Relaxed structures: RbAlSiO4

One point defect at a time was put into RbAlSiO4: Si vacancy; Rb vacancy. The perfect cell has 42 atoms. Its lattice was held, and the atoms relaxed.

A neutral Si vacancy in RbAlSiO4 (P63), 42-atom cell, spin-polarized, relaxed in PBE (Quantum ESPRESSO):
{"group": "P3", "cell": {"a": 9.242, "c": 8.905}, "sites": [["Al", "1a", 0, 0, 0.4622], ["Al", "1b", "1/3", "2/3", 0.4453], ["Al", "1c", "2/3", "1/3", 0.4471], ["Al", "3d", 0.0029, 0.3531, 0.9486], ["O", "1a", 0, 0, 0.261], ["O", "1b", "1/3", "2/3", 0.2483], ["O", "1c", "2/3", "1/3", 0.2501], ["O", "3d", 0.0019, 0.3449, 0.7516], ["O", "3d", 0.1001, 0.2425, 0.0217], ["O", "3d", 0.1399, 0.5613, 0.0044], ["O", "3d", 0.1914, 0.4626, 0.5072], ["O", "3d", 0.204, 0.0587, 0.5201], ["O", "3d", 0.4777, 0.2037, 0.0077], ["O", "3d", 0.5242, 0.1285, 0.5062], ["Rb", "3d", 0.3203, 0.3113, 0.2544], ["Rb", "3d", 0.3237, 0.3211, 0.7567], ["Si", "1b", "1/3", "2/3", 0.066], ["Si", "1c", "2/3", "1/3", 0.0675], ["Si", "3d", 0.0021, 0.3392, 0.568]]}

A neutral Rb vacancy in RbAlSiO4 (P63), 42-atom cell, spin-polarized, relaxed in PBE (Quantum ESPRESSO):
{"group": "P3", "cell": {"a": 9.242, "c": 8.905}, "sites": [["Al", "3d", 0.0031, 0.6691, 0.9509], ["Al", "3d", 0.3402, 0.0078, 0.4484], ["O", "3d", 0.0159, 0.6823, 0.7527], ["O", "3d", 0.0619, 0.5236, 0.0076], ["O", "3d", 0.1294, 0.2737, 0.0184], ["O", "3d", 0.1914, 0.8001, 0.5019], ["O", "3d", 0.272, 0.1435, 0.514], ["O", "3d", 0.3386, 0.0068, 0.2513], ["O", "3d", 0.39, 0.1868, 0.9984], ["O", "3d", 0.5203, 0.4651, 0.5215], ["Rb", "1a", 0, 0, 0.262], ["Rb", "1a", 0, 0, 0.7628], ["Rb", "1b", "1/3", "2/3", 0.2564], ["Rb", "1b", "1/3", "2/3", 0.7542], ["Rb", "1c", "2/3", "1/3", 0.7576], ["Si", "3d", 0.0051, 0.6719, 0.5685], ["Si", "3d", 0.3377, 0.0043, 0.0682]]}
